Relaxed structures: BaMoO3

Biaxial strain was applied to BaMoO3 in the (110) plane. Positive strain is tensile. Indices refer to the conventional cell of the ordered crystal (Pm-3m). The atoms and the rest of the lattice relaxed, so that the only stress is the imposed one.

BaMoO3 (Pm-3m), +1% biaxial strain in the (110) plane, relaxed in PBEsol (VASP):
{"group": "Cmmm", "cell": {"a": 5.622, "b": 5.729, "c": 4.051}, "sites": [["Ba", "2c", 0, 0.5, 0.5], ["Mo", "2a", 0, 0, 0], ["O", "2d", 0, 0, 0.5], ["O", "4e", 0.25, 0.25, 0]]}

BaMoO3 (Pm-3m), +1% biaxial strain in the (110) plane, relaxed in r2SCAN (VASP):
{"group": "Cmmm", "cell": {"a": 5.666, "b": 5.773, "c": 4.082}, "sites": [["Ba", "2c", 0, 0.5, 0.5], ["Mo", "2a", 0, 0, 0], ["O", "2d", 0, 0, 0.5], ["O", "4e", 0.25, 0.25, 0]]}

BaMoO3 (Pm-3m), +2% biaxial strain in the (110) plane, relaxed in PBEsol (VASP):
{"group": "Cmmm", "cell": {"a": 5.574, "b": 5.786, "c": 4.091}, "sites": [["Ba", "2c", 0, 0.5, 0.5], ["Mo", "2a", 0, 0, 0], ["O", "2d", 0, 0, 0.5], ["O", "4e", 0.25, 0.25, 0]]}

BaMoO3 (Pm-3m), +2% biaxial strain in the (110) plane, relaxed in r2SCAN (VASP):
{"group": "Cmmm", "cell": {"a": 5.618, "b": 5.83, "c": 4.123}, "sites": [["Ba", "2c", 0, 0.5, 0.5], ["Mo", "2a", 0, 0, 0], ["O", "2d", 0, 0, 0.5], ["O", "4e", 0.25, 0.25, 0]]}

BaMoO3 (Pm-3m), +3% biaxial strain in the (110) plane, relaxed in PBEsol (VASP):
{"group": "Cmmm", "cell": {"a": 5.53, "b": 5.843, "c": 4.131}, "sites": [["Ba", "2c", 0, 0.5, 0.5], ["Mo", "2a", 0, 0, 0], ["O", "2d", 0, 0, 0.5], ["O", "4e", 0.25, 0.25, 0]]}

BaMoO3 (Pm-3m), +3% biaxial strain in the (110) plane, relaxed in r2SCAN (VASP):
{"group": "Cmmm", "cell": {"a": 5.575, "b": 5.888, "c": 4.163}, "sites": [["Ba", "2c", 0, 0.5, 0.5], ["Mo", "2a", 0, 0, 0], ["O", "2d", 0, 0, 0.5], ["O", "4e", 0.25, 0.25, 0]]}

BaMoO3 (Pm-3m), +3% biaxial strain in the (110) plane, relaxed in PBE (CP2K):
{"group": "Cmmm", "cell": {"a": 5.622, "b": 5.936, "c": 4.197}, "sites": [["Ba", "2c", 0, 0.5, 0.5], ["Mo", "2a", 0, 0, 0], ["O", "2d", 0, 0, 0.5], ["O", "4e", 0.25, 0.25, 0]]}

BaMoO3 (Pm-3m), +3% biaxial strain in the (110) plane, other dimensions held, relaxed in PBEsol (VASP):
{"group": "Cmmm", "cell": {"a": 5.673, "b": 5.843, "c": 4.131}, "sites": [["Ba", "2c", 0, 0.5, 0.5], ["Mo", "2a", 0, 0, 0], ["O", "2d", 0, 0, 0.5], ["O", "4e", 0.25, 0.25, 0]]}

BaMoO3 (Pm-3m), +3% biaxial strain in the (110) plane, other dimensions held, relaxed in r2SCAN (VASP):
{"group": "Cmmm", "cell": {"a": 5.716, "b": 5.888, "c": 4.163}, "sites": [["Ba", "2c", 0, 0.5, 0.5], ["Mo", "2a", 0, 0, 0], ["O", "2d", 0, 0, 0.5], ["O", "4e", 0.25, 0.25, 0]]}
